Crystal record: RbPdF6 (R-3m)

The starting structure is a calculated one from the Alexandria database (agm002211148).

How was it computed?
The geometry is from r2SCAN (VASP, 520 eV cutoff) under symmetry constraints. Values from PBEsol (Quantum ESPRESSO) and the machine-learned potential SevenNet-l3i5 follow a separate relaxation.

Computing times, on virtual CPUs of a shared Intel Xeon server
Method | k-points | One run
r2SCAN (VASP) | 8×8×8 | not given
r2SCAN (GPAW) | 8×8×8 | 3.6 min on 6 CPUs
PBEsol (Quantum ESPRESSO) | 8×8×8 | not given
SCAN (GPAW) | 8×8×8 | 3.8 min on 6 CPUs
SevenNet-l3i5 | n/a | under 1 s on 1 CPU
PBEsol+DMFT (w2dynamics) | 8×8×8 | not given
One run is the wall time to compute the 8-atom cell from scratch, at fixed geometry with those k-points, plus any analysis of its bands, orbitals and charges, which differs between methods. DMFT's k-points and times are for primitive cells, which can have fewer atoms, and one run covers its bands and all the iterations of its loop.

The density of states is a broadened average over interpolated bands, and can be 20% or more from the value at the Fermi level itself.

Where are the atoms?
The crystal is trigonal (R-3m). Its primitive cell in JSON:
{"lattice_angstrom": [[3.8106, 2.2, 2.4838], [-3.8106, 2.2, 2.4838], [0.0, -4.4001, 2.4838]], "species": ["F", "F", "F", "F", "F", "F", "Rb", "Pd"], "fractional": [[0.7643, 0.4183, 0.7643], [0.2357, 0.5817, 0.2357], [0.7643, 0.7643, 0.4183], [0.2357, 0.2357, 0.5817], [0.4183, 0.7643, 0.7643], [0.5817, 0.2357, 0.2357], [0.0, 0.0, 0.0], [0.5, 0.5, 0.5]]}

What is known of its stability?
At 0 K, SevenNet-l3i5 finds it unstable, with imaginary vibration at the zone centre (down to 53i cm⁻¹).

What does the calculation predict?
Method | Formation energy (eV/atom) | Volume per atom (Å³) | Bulk modulus (GPa) | Density of states at E_F (states/eV per atom)
r2SCAN | −1.780 | 15.62 | n/a | 1.30
PBEsol | −1.614 | 16.09 | n/a | 1.36
SevenNet-l3i5 | n/a | 16.57 | 16 | n/a

It has no band gap in r2SCAN, and the states at the Fermi level are mainly F p and Pd d. Local-orbital LDA in the program SIESTA disagrees on the volume per atom, giving 13.53 Å³. The hybrid HSE06 in the program VASP has no result, as it failed a test of convergence. Dynamical mean-field theory (PBEsol+DMFT in w2dynamics; U = 5.2 eV and J = 0.7 eV on Pd d; a static U of 12 eV on F p) describes the paramagnet at 600 K. Such results depend on U and J, and some true Mott insulators stay metals. The paramagnet is a bad metal, in which d electrons of Pd scatter too strongly to form quasiparticles, so it has no mass enhancement. It has unscreened d moments of up to 0.7 μB.